Computed properties of MgGeAs2 (Pna21)

MgGeAs2 was modelled from MgGeN2 (Pna21) by replacing N by As.

How was it computed?
PBEsol: plane-wave DFT (VASP), gave the structure
HSE06@PBE: hybrid DFT (GPAW), at the PBEsol geometry
SevenNet-l3i5: machine-learned potential, relaxed for itself
MS2: meta-GGA DFT (VASP), at the PBEsol geometry

Computing times, on virtual CPUs of a shared server
Method | k-points | One run
PBEsol (VASP) | 4×4×5 | not given
MS2 (VASP) | 4×4×5 | not given
HSE06@PBE (GPAW) | 2×2×3 | 3.8 min on 6 CPUs
SevenNet-l3i5 | n/a | under 1 s on 1 CPU
One run is the wall time to compute the 16-atom cell from scratch, at fixed geometry with those k-points, plus any analysis of its bands, orbitals and charges, which differs between methods.

Where are the atoms?
data_MgGeAs2
_symmetry_space_group_name_H-M 'Pna21'
_symmetry_Int_Tables_number 33
_cell_length_a 7.014
_cell_length_b 8.386
_cell_length_c 6.726
_cell_angle_alpha 90
_cell_angle_beta 90
_cell_angle_gamma 90
loop_
_atom_site_label
_atom_site_fract_x
_atom_site_fract_y
_atom_site_fract_z
As1 0.0964 0.636 0.3948
As2 0.0601 0.1162 0.3717
Mg1 0.0925 0.6204 0.0056
Ge1 0.073 0.1268 0.0079

Mg has 4 As at 2.60 to 2.63 Å; Ge has 4 As at 2.42 to 2.45 Å.

What is known of its stability?
At 0 K, SevenNet-l3i5 finds no imaginary vibration in a supercell of 32 atoms.

What does the calculation predict?
Property | Method and value
Band gap (eV) | PBEsol gives 0.77, HSE06@PBE gives 1.51, MS2 gives 1.30
Formation energy (eV/atom) | PBEsol gives −0.227, SevenNet-l3i5 gives −0.280
Volume per atom (Å³) | PBEsol gives 24.72, SevenNet-l3i5 gives 25.63
Bulk modulus (GPa) | SevenNet-l3i5 gives 55
Harmonic-mean electron mass (m_e) | PBEsol gives 0.076
Harmonic-mean hole mass (m_e) | PBEsol gives 0.17, MS2 gives 0.25

In PBEsol the gap is direct; the valence edge is mainly As p; the conduction edge is mainly As s and Ge s. Local-orbital PBE+D3 in the program CP2K has no result, as it failed a test of convergence.